Relaxed structures: In2Al2N3As

In In2Al2N3As, every Al atom was replaced by B or Ga. Each began in the structure of In2Al2N3As, and the atoms and the lattice relaxed within its symmetry.

In2Al2N3As (Pmm2), relaxed in BEEF-vdW (VASP):
{"group": "Pmm2", "cell": {"a": 3.42, "b": 3.623, "c": 10.282}, "sites": [["Al", "1a", 0, 0, 0.5155], ["Al", "1a", 0, 0, 0.9537], ["As", "1b", 0, 0.5, 0.1083], ["In", "1d", 0.5, 0.5, 0.3013], ["In", "1d", 0.5, 0.5, 0.7339], ["N", "1b", 0, 0.5, 0.6007], ["N", "1c", 0.5, 0, 0.425], ["N", "1c", 0.5, 0, 0.8617]]}

In2Al2N3As (Pmm2), relaxed in HSE03 (our DFT code):
{"group": "Pmm2", "cell": {"a": 3.405, "b": 3.582, "c": 10.03}, "sites": [["Al", "1a", 0, 0, 0.5154], ["Al", "1a", 0, 0, 0.954], ["As", "1b", 0, 0.5, 0.1102], ["In", "1d", 0.5, 0.5, 0.3013], ["In", "1d", 0.5, 0.5, 0.7334], ["N", "1b", 0, 0.5, 0.6019], ["N", "1c", 0.5, 0, 0.4242], ["N", "1c", 0.5, 0, 0.8597]]}

In2Al2N3As (Pmm2), relaxed in LDA (SIESTA):
{"group": "Pmm2", "cell": {"a": 3.39, "b": 3.576, "c": 9.938}, "sites": [["Al", "1a", 0, 0, 0.5157], ["Al", "1a", 0, 0, 0.9537], ["As", "1b", 0, 0.5, 0.11], ["In", "1d", 0.5, 0.5, 0.3024], ["In", "1d", 0.5, 0.5, 0.733], ["N", "1b", 0, 0.5, 0.5997], ["N", "1c", 0.5, 0, 0.4255], ["N", "1c", 0.5, 0, 0.86]]}

In2B2N3As (Pmm2), unstable to distortion according to a learned potential, relaxed in r2SCAN (our DFT code):
{"group": "Pmm2", "cell": {"a": 2.74, "b": 3.066, "c": 12.941}, "sites": [["As", "1b", 0, 0.5, 0.0311], ["B", "1a", 0, 0, 0.5383], ["B", "1a", 0, 0, 0.907], ["In", "1d", 0.5, 0.5, 0.3556], ["In", "1d", 0.5, 0.5, 0.7283], ["N", "1b", 0, 0.5, 0.6075], ["N", "1c", 0.5, 0, 0.4822], ["N", "1c", 0.5, 0, 0.8501]]}

In2B2N3As (Pmm2), unstable to distortion according to a learned potential, relaxed in PBEsol (our DFT code):
{"group": "Pmm2", "cell": {"a": 2.733, "b": 3.033, "c": 12.714}, "sites": [["As", "1b", 0, 0.5, 0.0377], ["B", "1a", 0, 0, 0.5361], ["B", "1a", 0, 0, 0.9108], ["In", "1d", 0.5, 0.5, 0.3493], ["In", "1d", 0.5, 0.5, 0.7287], ["N", "1b", 0, 0.5, 0.6048], ["N", "1c", 0.5, 0, 0.4787], ["N", "1c", 0.5, 0, 0.8538]]}

In2B2N3As (Pmm2), unstable to distortion according to a learned potential, relaxed in BEEF-vdW (VASP):
{"group": "Pmm2", "cell": {"a": 2.758, "b": 3.107, "c": 12.997}, "sites": [["As", "1b", 0, 0.5, 0.0339], ["B", "1a", 0, 0, 0.5363], ["B", "1a", 0, 0, 0.9094], ["In", "1d", 0.5, 0.5, 0.3515], ["In", "1d", 0.5, 0.5, 0.7291], ["N", "1b", 0, 0.5, 0.6059], ["N", "1c", 0.5, 0, 0.481], ["N", "1c", 0.5, 0, 0.8531]]}

In2B2N3As (Pmm2), unstable to distortion according to a learned potential, relaxed in HSE06 (our DFT code):
{"group": "Pmm2", "cell": {"a": 2.744, "b": 3.049, "c": 13.199}, "sites": [["As", "1b", 0, 0.5, 0.024], ["B", "1a", 0, 0, 0.5435], ["B", "1a", 0, 0, 0.8996], ["In", "1d", 0.5, 0.5, 0.366], ["In", "1d", 0.5, 0.5, 0.7251], ["N", "1b", 0, 0.5, 0.6095], ["N", "1c", 0.5, 0, 0.4874], ["N", "1c", 0.5, 0, 0.8447]]}

In2B2N3As (Pmm2), unstable to distortion according to a learned potential, relaxed in LDA (SIESTA):
{"group": "Pmm2", "cell": {"a": 2.73, "b": 3.014, "c": 12.513}, "sites": [["As", "1b", 0, 0.5, 0.0427], ["B", "1a", 0, 0, 0.5345], ["B", "1a", 0, 0, 0.914], ["In", "1d", 0.5, 0.5, 0.3443], ["In", "1d", 0.5, 0.5, 0.7292], ["N", "1b", 0, 0.5, 0.6033], ["N", "1c", 0.5, 0, 0.4758], ["N", "1c", 0.5, 0, 0.8562]]}

In2Ga2N3As (Pmm2), relaxed in r2SCAN (our DFT code):
{"group": "Pmm2", "cell": {"a": 3.479, "b": 3.609, "c": 10.115}, "sites": [["As", "1b", 0, 0.5, 0.1106], ["Ga", "1a", 0, 0, 0.5156], ["Ga", "1a", 0, 0, 0.9591], ["In", "1d", 0.5, 0.5, 0.2968], ["In", "1d", 0.5, 0.5, 0.7352], ["N", "1b", 0, 0.5, 0.6081], ["N", "1c", 0.5, 0, 0.4174], ["N", "1c", 0.5, 0, 0.8573]]}

In2Ga2N3As (Pmm2), relaxed in PBEsol (our DFT code):
{"group": "Pmm2", "cell": {"a": 3.447, "b": 3.6, "c": 10.185}, "sites": [["As", "1b", 0, 0.5, 0.1102], ["Ga", "1a", 0, 0, 0.5161], ["Ga", "1a", 0, 0, 0.958], ["In", "1d", 0.5, 0.5, 0.298], ["In", "1d", 0.5, 0.5, 0.7356], ["N", "1b", 0, 0.5, 0.6081], ["N", "1c", 0.5, 0, 0.4169], ["N", "1c", 0.5, 0, 0.8571]]}

In2Ga2N3As (Pmm2), relaxed in BEEF-vdW (VASP):
{"group": "Pmm2", "cell": {"a": 3.508, "b": 3.659, "c": 10.414}, "sites": [["As", "1b", 0, 0.5, 0.1102], ["Ga", "1a", 0, 0, 0.5158], ["Ga", "1a", 0, 0, 0.9587], ["In", "1d", 0.5, 0.5, 0.2973], ["In", "1d", 0.5, 0.5, 0.7354], ["N", "1b", 0, 0.5, 0.6088], ["N", "1c", 0.5, 0, 0.4166], ["N", "1c", 0.5, 0, 0.8572]]}

In2Ga2N3As (Pmm2), relaxed in HSE03 (our DFT code):
{"group": "Pmm2", "cell": {"a": 3.467, "b": 3.604, "c": 10.165}, "sites": [["As", "1b", 0, 0.5, 0.1109], ["Ga", "1a", 0, 0, 0.5158], ["Ga", "1a", 0, 0, 0.9582], ["In", "1d", 0.5, 0.5, 0.2976], ["In", "1d", 0.5, 0.5, 0.7353], ["N", "1b", 0, 0.5, 0.6089], ["N", "1c", 0.5, 0, 0.4168], ["N", "1c", 0.5, 0, 0.8566]]}

In2Ga2N3As (Pmm2), relaxed in HSE06 (our DFT code):
{"group": "Pmm2", "cell": {"a": 3.471, "b": 3.6, "c": 10.137}, "sites": [["As", "1b", 0, 0.5, 0.111], ["Ga", "1a", 0, 0, 0.5157], ["Ga", "1a", 0, 0, 0.9584], ["In", "1d", 0.5, 0.5, 0.2972], ["In", "1d", 0.5, 0.5, 0.7352], ["N", "1b", 0, 0.5, 0.6089], ["N", "1c", 0.5, 0, 0.4169], ["N", "1c", 0.5, 0, 0.8566]]}

In2Ga2N3As (Pmm2), relaxed in LDA (SIESTA):
{"group": "Pmm2", "cell": {"a": 3.448, "b": 3.594, "c": 10.089}, "sites": [["As", "1b", 0, 0.5, 0.1107], ["Ga", "1a", 0, 0, 0.516], ["Ga", "1a", 0, 0, 0.9584], ["In", "1d", 0.5, 0.5, 0.2978], ["In", "1d", 0.5, 0.5, 0.7351], ["N", "1b", 0, 0.5, 0.6075], ["N", "1c", 0.5, 0, 0.4175], ["N", "1c", 0.5, 0, 0.857]]}

In2Ga2N3As (Pmm2), held on the lattice of In2Al2N3As, relaxed in r2SCAN (our DFT code):
{"group": "Pmm2", "cell": {"a": 3.419, "b": 3.585, "c": 10.009}, "sites": [["As", "1b", 0, 0.5, 0.1101], ["Ga", "1a", 0, 0, 0.5159], ["Ga", "1a", 0, 0, 0.9594], ["In", "1d", 0.5, 0.5, 0.2975], ["In", "1d", 0.5, 0.5, 0.7359], ["N", "1b", 0, 0.5, 0.607], ["N", "1c", 0.5, 0, 0.4169], ["N", "1c", 0.5, 0, 0.8572]]}

In2Ga2N3As (Pmm2), held on the lattice of In2Al2N3As, relaxed in PBEsol (our DFT code):
{"group": "Pmm2", "cell": {"a": 3.384, "b": 3.58, "c": 10.086}, "sites": [["As", "1b", 0, 0.5, 0.1096], ["Ga", "1a", 0, 0, 0.5165], ["Ga", "1a", 0, 0, 0.9585], ["In", "1d", 0.5, 0.5, 0.2988], ["In", "1d", 0.5, 0.5, 0.7365], ["N", "1b", 0, 0.5, 0.607], ["N", "1c", 0.5, 0, 0.4163], ["N", "1c", 0.5, 0, 0.8569]]}

In2Ga2N3As (Pmm2), held on the lattice of In2Al2N3As, relaxed in BEEF-vdW (VASP):
{"group": "Pmm2", "cell": {"a": 3.418, "b": 3.623, "c": 10.291}, "sites": [["As", "1b", 0, 0.5, 0.1095], ["Ga", "1a", 0, 0, 0.5162], ["Ga", "1a", 0, 0, 0.9592], ["In", "1d", 0.5, 0.5, 0.2981], ["In", "1d", 0.5, 0.5, 0.7365], ["N", "1b", 0, 0.5, 0.6075], ["N", "1c", 0.5, 0, 0.4158], ["N", "1c", 0.5, 0, 0.8572]]}

In2Ga2N3As (Pmm2), held on the lattice of In2Al2N3As, relaxed in HSE06 (our DFT code):
{"group": "Pmm2", "cell": {"a": 3.411, "b": 3.578, "c": 10.0}, "sites": [["As", "1b", 0, 0.5, 0.1105], ["Ga", "1a", 0, 0, 0.5161], ["Ga", "1a", 0, 0, 0.9587], ["In", "1d", 0.5, 0.5, 0.2981], ["In", "1d", 0.5, 0.5, 0.7359], ["N", "1b", 0, 0.5, 0.6078], ["N", "1c", 0.5, 0, 0.4166], ["N", "1c", 0.5, 0, 0.8564]]}

In2Ga2N3As (Pmm2), held on the lattice of In2Al2N3As, relaxed in LDA (SIESTA):
{"group": "Pmm2", "cell": {"a": 3.391, "b": 3.576, "c": 9.932}, "sites": [["As", "1b", 0, 0.5, 0.1102], ["Ga", "1a", 0, 0, 0.5165], ["Ga", "1a", 0, 0, 0.9587], ["In", "1d", 0.5, 0.5, 0.2987], ["In", "1d", 0.5, 0.5, 0.7358], ["N", "1b", 0, 0.5, 0.6062], ["N", "1c", 0.5, 0, 0.4172], ["N", "1c", 0.5, 0, 0.8566]]}
